Crystal record: HfTiW2O8 (Cm)

HfTiW2O8 was built from HfVO4 (C2/m) by replacing V by W, then replacing 50% of the Hf by Ti in an ordered pattern.

How was it computed?
r2SCAN: meta-GGA DFT (VASP), gave the structure
PET-OMAD-S+D3(BJ): machine-learned potential, relaxed for itself

Computing times, on virtual CPUs of a shared AMD EPYC server
Method | k-points | One run
r2SCAN (VASP) | 7×7×5 | not given
r2SCAN (GPAW) | 7×7×5 | 25 min on 8 CPUs
r2SCAN+rVV10 (VASP) | 7×7×5 | not given
HSE06 (VASP) | 4×4×3 | not given
PET-OMAD-S+D3(BJ) | n/a | under 1 s on 1 CPU
One run is the wall time to compute the 12-atom cell from scratch, at fixed geometry with those k-points, plus any analysis of its bands, orbitals and charges, which differs between methods.

Where are the atoms?
data_HfTiW2O8
_symmetry_space_group_name_H-M 'Cm'
_symmetry_Int_Tables_number 8
_cell_length_a 12.623
_cell_length_b 3.979
_cell_length_c 6.556
_cell_angle_alpha 90
_cell_angle_beta 110.05
_cell_angle_gamma 90
loop_
_atom_site_label
_atom_site_fract_x
_atom_site_fract_y
_atom_site_fract_z
O1 0.9332 0 0.121
O2 0.0607 0 0.8684
O3 0.8591 0 0.4766
O4 0.1372 0 0.536
O5 0.7353 0 0.8127
O6 0.2728 0 0.1881
O7 0.6326 0 0.1965
O8 0.3665 0 0.8079
W1 0.7874 0 0.1609
W2 0.215 0 0.8392
Ti1 0.9024 0 0.7654
Hf1 0.0977 0 0.2273

Hf has 6 O at 1.91 to 2.31 Å; Ti has 6 O at 1.78 to 2.23 Å; W has 6 O at 1.89 to 2.15 Å.

What does the calculation predict?
Formation energy (eV/atom): r2SCAN gives −2.635
Volume per atom (Å³): r2SCAN gives 12.89, PET-OMAD-S+D3(BJ) gives 12.61

It has no band gap in r2SCAN.

What is known of its stability?
At 0 K, PET-OMAD-S+D3(BJ) finds it unstable, with imaginary vibration at the zone centre (down to 61i cm⁻¹). Its r2SCAN energy of mixing from HfWO4 and TiWO4 in the C2/m structure is +10 meV/atom.